Relaxed structures: SrRh4Ga6

One point defect at a time was put into SrRh4Ga6: Ga vacancy (5-fold site); Ga vacancy (4-fold site); Sr interstitial. The perfect cell has 33 atoms. Its lattice was held, and the atoms relaxed.

SrRh4Ga6 (P-6m2), relaxed in PBEsol:
{"group": "P-6m2", "cell": {"a": 7.354, "c": 3.85}, "sites": [["Ga", "3j", 0.0661, 0.533, 0], ["Ga", "3k", 0.3913, 0.1956, 0.5], ["Rh", "1e", "2/3", "1/3", 0], ["Rh", "3k", 0.2058, 0.4116, 0.5], ["Sr", "1a", 0, 0, 0]]}

SrRh4Ga6 (P-6m2), relaxed in r2SCAN:
{"group": "P-6m2", "cell": {"a": 7.376, "c": 3.886}, "sites": [["Ga", "3j", 0.0662, 0.5331, 0], ["Ga", "3k", 0.3931, 0.1965, 0.5], ["Rh", "1e", "2/3", "1/3", 0], ["Rh", "3k", 0.2057, 0.4114, 0.5], ["Sr", "1a", 0, 0, 0]]}

A neutral Ga vacancy (5-fold site) in SrRh4Ga6 (P-6m2), 33-atom cell, relaxed in PBEsol:
32
Lattice="-3.6772 6.3692 3.8497 -3.6772 -6.3692 3.8497 7.3545 0 3.8497" pbc="T T T"
Rh -3.593 -2.171 3.85
Ga 3.649 0.434 3.845
Ga 2.191 2.974 3.846
Sr -3.661 6.322 3.846
Ga 1.411 -3.402 3.853
Rh 3.654 -2.126 3.885
Sr 0.049 0.009 3.853
Ga -2.229 2.992 3.855
Ga -3.652 -3.886 5.733
Ga -2.127 -1.273 5.731
Ga -5.175 -1.246 5.715
Rh 1.417 -5.059 5.79
Rh -1.41 -5.049 5.76
Ga 3.716 -3.89 5.818
Rh -0.005 -2.628 5.772
Ga 2.169 -1.264 5.834
Ga 5.216 -1.264 5.816
Rh -5.081 1.318 5.777
Rh -2.264 1.302 5.759
Rh 2.254 1.315 5.787
Rh 5.088 1.308 5.775
Ga -0.009 2.523 5.774
Rh -3.687 3.745 5.789
Rh 3.665 3.76 5.762
Ga -1.502 5.113 5.775
Ga 1.488 5.115 5.776
Ga 1.475 -3.356 7.692
Rh -3.687 -2.101 7.664
Sr -0.024 0.014 7.699
Ga 3.644 0.401 7.707
Ga -3.703 0.479 7.696
Ga 2.197 2.985 7.703

A neutral Ga vacancy (5-fold site) in SrRh4Ga6 (P-6m2), 33-atom cell, relaxed in r2SCAN:
32
Lattice="-3.6881 6.388 3.886 -3.6881 -6.388 3.886 7.3762 0 3.886" pbc="T T T"
Ga 1.39 -3.405 3.886
Rh -3.601 -2.18 3.886
Rh 3.654 -2.135 3.913
Sr 0.04 -0.002 3.89
Ga 3.671 0.434 3.884
Ga -2.229 2.992 3.888
Ga 2.196 2.987 3.893
Sr -3.666 6.354 3.882
Rh -1.413 -5.073 5.84
Rh 1.424 -5.07 5.84
Ga -3.656 -3.881 5.796
Rh 0.004 -2.63 5.847
Ga -5.181 -1.257 5.766
Ga -2.146 -1.289 5.791
Rh -5.096 1.311 5.811
Rh -2.274 1.302 5.818
Rh 2.261 1.315 5.839
Rh 5.11 1.308 5.829
Ga -0.01 2.536 5.824
Rh -3.689 3.76 5.818
Rh 3.68 3.772 5.819
Ga -1.5 5.124 5.829
Ga 1.487 5.128 5.834
Ga 3.732 -3.885 5.867
Ga 2.187 -1.272 5.892
Ga 5.222 -1.281 5.861
Rh -3.7 -2.096 7.745
Ga 1.483 -3.368 7.771
Sr -0.026 0.015 7.772
Ga 3.658 0.399 7.773
Ga -3.733 0.498 7.772
Ga 2.199 2.993 7.765

A neutral Ga vacancy (4-fold site) in SrRh4Ga6 (P-6m2), 33-atom cell, relaxed in PBEsol:
32
Lattice="-3.6772 6.3692 3.8497 -3.6772 -6.3692 3.8497 7.3545 0 3.8497" pbc="T T T"
Sr 0.031 -0.018 3.85
Ga 3.673 0.417 3.835
Ga -2.231 2.959 3.818
Ga 2.135 2.956 3.828
Sr -3.623 6.259 3.795
Ga 1.476 -3.389 3.865
Ga -1.493 -3.327 3.871
Ga -3.678 0.453 3.881
Rh -3.726 -2.064 3.977
Rh -1.393 -5.08 5.738
Ga -3.68 -3.916 5.741
Ga -0.017 2.525 5.726
Rh 3.621 3.729 5.733
Ga 1.46 5.075 5.686
Rh 1.446 -5.081 5.775
Rh 0.025 -2.623 5.811
Ga -2.126 -1.224 5.808
Ga 2.192 -1.248 5.786
Ga 5.16 -1.248 5.823
Rh -2.262 1.308 5.786
Rh 2.264 1.292 5.776
Rh 5.091 1.304 5.763
Rh -5.096 1.368 5.816
Rh -3.664 3.763 5.774
Ga -1.501 5.094 5.763
Ga 3.689 -3.802 5.864
Rh -3.753 -2.11 7.572
Ga 1.482 -3.406 7.716
Ga -3.664 0.419 7.683
Ga 2.198 2.977 7.699
Rh 0.009 4.241 7.699
Sr 0.123 0.008 7.754

A neutral Ga vacancy (4-fold site) in SrRh4Ga6 (P-6m2), 33-atom cell, relaxed in r2SCAN:
32
Lattice="-3.6881 6.388 3.886 -3.6881 -6.388 3.886 7.3762 0 3.886" pbc="T T T"
Sr -3.632 6.285 3.834
Ga 1.479 -3.399 3.899
Ga -1.495 -3.341 3.903
Sr 0.03 -0.017 3.886
Ga 3.683 0.419 3.873
Ga -3.68 0.455 3.912
Ga -2.234 2.96 3.86
Ga 2.145 2.965 3.869
Rh -3.732 -2.075 4.006
Ga 1.457 5.086 5.745
Rh -1.398 -5.095 5.796
Rh 1.448 -5.095 5.829
Ga -3.688 -3.909 5.799
Ga 2.206 -1.254 5.84
Rh -2.272 1.301 5.843
Rh 2.271 1.292 5.832
Rh 5.114 1.317 5.814
Ga -0.021 2.54 5.784
Rh 3.626 3.738 5.79
Rh -3.671 3.775 5.826
Ga -1.499 5.105 5.818
Ga 3.7 -3.805 5.913
Rh 0.025 -2.63 5.862
Ga 5.166 -1.252 5.874
Ga -2.146 -1.24 5.859
Rh -5.112 1.379 5.867
Rh -3.757 -2.118 7.652
Ga 1.483 -3.415 7.785
Sr 0.117 0.003 7.824
Ga -3.677 0.423 7.759
Ga 2.206 2.985 7.772
Rh 0.01 4.253 7.772

A neutral Sr interstitial in SrRh4Ga6 (P-6m2), 33-atom cell, relaxed in PBEsol:
34
Lattice="-3.6772 6.3692 3.8497 -3.6772 -6.3692 3.8497 7.3545 0 3.8497" pbc="T T T"
Ga -2.125 -1.118 2.26
Ga 3.594 0.724 3.748
Rh 4.3 -1.707 3.823
Rh -0.16 4.086 3.795
Ga -1.792 -3.384 3.931
Ga 1.927 -3.111 3.877
Sr 0.039 0.19 3.958
Ga -3.661 0.422 3.982
Ga -2.199 2.657 3.993
Sr -3.293 5.374 4.44
Rh 1.14 -4.941 5.254
Ga 3.966 -3.401 5.521
Rh -0.027 -2.531 5.504
Rh -1.531 -5.051 5.684
Ga -3.798 -3.907 5.738
Ga 2.264 -1.134 5.676
Rh 5.005 1.34 5.725
Ga -5.34 -1.252 5.79
Ga -2.219 -1.228 5.78
Rh 2.277 1.38 5.776
Rh 3.556 3.796 5.824
Rh -5.172 1.305 5.871
Ga 0.101 2.631 5.874
Rh -2.268 1.309 6.076
Ga -1.128 5.172 6.06
Rh -3.685 3.579 6.278
Sr 2.928 -5.386 7.055
Ga -1.526 -3.302 7.568
Ga 1.146 -3.106 7.611
Sr 0.138 0.061 7.599
Ga -3.934 0.186 7.618
Rh 3.439 -2.084 7.743
Ga 2.393 2.842 7.808
Ga -2.134 -1.161 9.245

A neutral Sr interstitial in SrRh4Ga6 (P-6m2), 33-atom cell, relaxed in r2SCAN:
34
Lattice="-3.6881 6.388 3.886 -3.6881 -6.388 3.886 7.3762 0 3.886" pbc="T T T"
Ga -2.158 -1.106 2.285
Rh 4.327 -1.711 3.845
Ga 3.585 0.726 3.785
Rh -0.17 4.076 3.793
Ga 1.959 -3.126 3.925
Ga -1.782 -3.365 3.985
Sr 0.048 0.173 4.001
Ga -3.674 0.421 4.031
Ga -2.216 2.651 4.019
Sr -3.328 5.404 4.498
Rh 1.129 -4.979 5.254
Ga 4.034 -3.361 5.591
Rh -0.002 -2.55 5.583
Rh -1.527 -5.072 5.721
Ga -3.8 -3.942 5.779
Ga -5.377 -1.244 5.848
Ga -2.22 -1.24 5.839
Ga 2.286 -1.153 5.752
Rh 5.023 1.344 5.774
Rh 2.28 1.38 5.827
Rh -5.182 1.32 5.947
Ga 0.103 2.658 5.907
Rh 3.536 3.825 5.896
Rh -2.27 1.313 6.117
Ga -1.117 5.177 6.109
Rh -3.676 3.592 6.364
Sr 2.922 -5.382 7.081
Ga -1.533 -3.319 7.631
Ga 1.125 -3.088 7.734
Sr 0.136 0.082 7.667
Ga -3.945 0.158 7.67
Rh 3.444 -2.089 7.845
Ga 2.402 2.821 7.881
Ga -2.163 -1.175 9.313
